Orthorhombic FePb2TaO6 from first principles

This crystal was built from LaPb2TaO6 (C2/m; itself made from Ba2LaNbO6 by substitution) by replacing La by Fe, then rearranging the Fe and Ta atoms into a pattern of space group Pmna.

Method
The geometry is from PBEsol (GPAW, 800 eV cutoff) under symmetry constraints. Single-point runs followed with PBEsol+U (VASP; U = 4.3 eV on Fe d).

Computing times, on virtual CPUs of a shared server
Method | k-points | One run
PBEsol (GPAW) | 6×6×4 | 13 min on 8 CPUs
PBEsol+U (VASP) | 6×6×4 | not given
rSCAN (VASP) | 6×6×4 | not given
One run is the wall time to compute the 20-atom cell from scratch, at fixed geometry with those k-points, plus any analysis of its bands, orbitals and charges, which differs between methods.

A machine-learned potential finds that this structure, once disturbed, distorts and gains at least 6 meV per atom. Spin-orbit coupling is left out of the properties listed below, though the crystal holds Pb. Bulk FePb2TaO6 (Pmna order) was computed with parallel spins. At its relaxed geometry under PBEsol, one antiparallel start ends about 70 meV per magnetic atom lower, so the moment, gap and stability given are not the ground state's.

Properties
Method | Band gap (eV) | Formation energy (eV/atom) | Spin moment per atom (μB) | Volume per atom (Å³)
PBEsol | 0.00 | −1.786 | 0.39 | 12.60
PBEsol+U | 0.59 | n/a | 0.50 | n/a

It has no band gap in PBEsol, and the states at the Fermi level are mainly Fe d.

Experiment
A sample of this composition has been made, with a cell that fits R3m (Ivanov et al., 2001).

Stability
At 0 K, the machine-learned potential MACE-MPA-0 finds it unstable, with imaginary vibration at the zone centre (down to 100i cm⁻¹).

Structure
The crystal is orthorhombic (Pmna). Its primitive cell in POSCAR format:
FePb2TaO6
1.0
2.8223 4.8068 0
-2.8149 1.6528 4.5458
5.6566 -3.3213 4.7103
O Fe Ta Pb
12 2 2 4
Direct
0 0.4641 0.2576
0.5 0.9641 0.7461
0 0.5359 0.7461
0.5 0.0359 0.2576
0.75 0.25 0.52
0.25 0.75 0.0119
0.75 0.75 0.4837
0.25 0.25 0.9918
0.25 0.75 0.4837
0.75 0.25 0.9918
0.25 0.25 0.52
0.75 0.75 0.0119
0 0.5 0.0019
0.5 0 0.0019
0.5 0 0.5019
0 0.5 0.5019
0 0.9927 0.7846
0.5 0.4927 0.2191
0 0.0073 0.2191
0.5 0.5073 0.7846